Relaxed structures: TiNbC2

In TiNbC2, every Nb atom was replaced by V, Hf or Ta. Each began in the structure of TiNbC2, and the atoms and the lattice relaxed within its symmetry.

TiNbC2 (P4/mmm), relaxed in PW91 (GPAW):
{"group": "P4/mmm", "cell": {"a": 3.125, "c": 4.4}, "sites": [["C", "1b", 0, 0, 0.5], ["C", "1c", 0.5, 0.5, 0], ["Nb", "1a", 0, 0, 0], ["Ti", "1d", 0.5, 0.5, 0.5]]}

TiVC2 (P4/mmm), relaxed in PW91 (GPAW):
{"group": "P4/mmm", "cell": {"a": 3.009, "c": 4.234}, "sites": [["C", "1b", 0, 0, 0.5], ["C", "1c", 0.5, 0.5, 0], ["Ti", "1d", 0.5, 0.5, 0.5], ["V", "1a", 0, 0, 0]]}

TiHfC2 (P4/mmm), relaxed in PW91 (GPAW):
{"group": "P4/mmm", "cell": {"a": 3.198, "c": 4.505}, "sites": [["C", "1b", 0, 0, 0.5], ["C", "1c", 0.5, 0.5, 0], ["Hf", "1a", 0, 0, 0], ["Ti", "1d", 0.5, 0.5, 0.5]]}

TiTaC2 (P4/mmm), relaxed in PW91 (GPAW):
{"group": "P4/mmm", "cell": {"a": 3.125, "c": 4.402}, "sites": [["C", "1b", 0, 0, 0.5], ["C", "1c", 0.5, 0.5, 0], ["Ta", "1a", 0, 0, 0], ["Ti", "1d", 0.5, 0.5, 0.5]]}

TiVC2 (P4/mmm), held on the lattice of TiNbC2, relaxed in PBE (VASP):
{"group": "P4/mmm", "cell": {"a": 3.127, "c": 4.399}, "sites": [["C", "1b", 0, 0, 0.5], ["C", "1c", 0.5, 0.5, 0], ["Ti", "1d", 0.5, 0.5, 0.5], ["V", "1a", 0, 0, 0]]}

TiVC2 (P4/mmm), held on the lattice of TiNbC2, relaxed in PW91 (GPAW):
{"group": "P4/mmm", "cell": {"a": 3.125, "c": 4.4}, "sites": [["C", "1b", 0, 0, 0.5], ["C", "1c", 0.5, 0.5, 0], ["Ti", "1d", 0.5, 0.5, 0.5], ["V", "1a", 0, 0, 0]]}

TiVC2 (P4/mmm), held on the lattice of TiNbC2, relaxed in r2SCAN (GPAW):
{"group": "P4/mmm", "cell": {"a": 3.124, "c": 4.395}, "sites": [["C", "1b", 0, 0, 0.5], ["C", "1c", 0.5, 0.5, 0], ["Ti", "1d", 0.5, 0.5, 0.5], ["V", "1a", 0, 0, 0]]}
